LiGaSSe (R3m)

LiGaSSe was modelled from InGaSSe (R3m; itself made from InSe by substitution) by replacing In by Tl, then replacing Tl by Hg, then replacing Hg by Li.

Method
Our DFT code relaxed the cell in r2SCAN+D3(BJ), with our DFT code's soft PAW datasets, plane waves to 500 eV, Gaussian smearing of 0.1 eV. A copy was also relaxed with the hybrid HSE06+D3(BJ) (our DFT code) and rVV10 (our DFT code).

Computing times, on virtual CPUs of a shared AMD EPYC server
Method | k-points | One run
r2SCAN+D3(BJ) (our DFT code) | 12×12×12 | 3.6 min on 1 CPU
rVV10 (our DFT code) | 12×12×12 | 2.1 min on 1 CPU
v2-sregTM (VASP) | 12×12×12 | not given
r2SCAN+D3(BJ) (VASP) | 12×12×12 | not given
HISS (our DFT code) | 10×10×10 | 63 s on 16 CPUs
HSE06+D3(BJ) (our DFT code) | 10×10×10 | 60 s on 16 CPUs
HSE06+D3(BJ) (VASP) | 10×10×10 | not given
One run is the wall time to compute the 8-atom cell from scratch, at fixed geometry with those k-points, plus any analysis of its bands, orbitals and charges, which differs between methods. HSE06+D3(BJ) (VASP) takes its exact exchange from every second k-point along each axis.

An atom moved by 1.5 Å as the cell relaxed, so its bonds may not be those that it was built with. A machine-learned potential finds that this structure, once disturbed, distorts and gains at least 210 meV per atom. The formation energy's elemental references include the S8 molecule. HSE06+D3(BJ) (our DFT code): In tests on layered crystals, this functional made a layer's own lattice about 1% too small, and put the layers about 3% too close. The density of states is a broadened average over interpolated bands, and can be 20% or more from the value at the Fermi level itself.

Structure
{"space_group": "R3m (No. 160, hexagonal axes)", "abc_angstrom": [3.591, 3.591, 41.217], "angles": [90, 90, 120], "sites": [["S", "3a", 0, 0, 0.8413], ["S", "3a", 0, 0, 0.9143], ["Ga", "3a", 0, 0, 0.0479], ["Ga", "3a", 0, 0, 0.5486], ["Se", "3a", 0, 0, 0.3392], ["Se", "3a", 0, 0, 0.4166], ["Li", "3a", 0, 0, 0.9721], ["Li", "3a", 0, 0, 0.4778]]}

Stability
At 0 K, r2SCAN+D3(BJ) finds it unstable, with imaginary vibration at the zone centre (down to 164i cm⁻¹).

Properties
Property | r2SCAN+D3(BJ) | HSE06+D3(BJ) | rVV10
Band gap (eV) | 0.04 | 0.38 | 0.00
Formation energy (eV/atom) | −0.747 | −0.774 | −0.641
Volume per atom (Å³) | 19.18 | 18.45 | 20.38
Density of states at E_F (states/eV per atom) | n/a | n/a | 0.17